Relaxed structures: AgF

In AgF, a fraction x of the F atoms was replaced by Cl. Every composition used one cell of 6 atoms with 3 of these sites, and the atoms and the lattice relaxed.

AgF (I4/mmm), relaxed in PBEsol (VASP):
{"group": "I4/mmm", "cell": {"a": 3.45, "c": 4.881}, "sites": [["Ag", "2a", 0, 0, 0], ["F", "2b", 0, 0, 0.5]]}
